Relaxed structures: ZrN

Biaxial strain was applied to ZrN in the (001) plane. Positive strain is tensile. The atoms and the rest of the lattice relaxed, so that the only stress is the imposed one.

ZrN (Fm-3m), +1.5% biaxial strain in the (001) plane, relaxed in PBEsol (VASP):
{"group": "I4/mmm", "cell": {"a": 3.269, "c": 4.53}, "sites": [["N", "2a", 0, 0, 0], ["Zr", "2b", 0, 0, 0.5]]}

ZrN (Fm-3m), +3% biaxial strain in the (001) plane, relaxed in PBEsol (VASP):
{"group": "I4/mmm", "cell": {"a": 3.317, "c": 4.505}, "sites": [["N", "2a", 0, 0, 0], ["Zr", "2b", 0, 0, 0.5]]}

ZrN (Fm-3m), +3% biaxial strain in the (001) plane, other dimensions held, relaxed in PBEsol (VASP):
{"group": "I4/mmm", "cell": {"a": 3.317, "c": 4.554}, "sites": [["N", "2a", 0, 0, 0], ["Zr", "2b", 0, 0, 0.5]]}
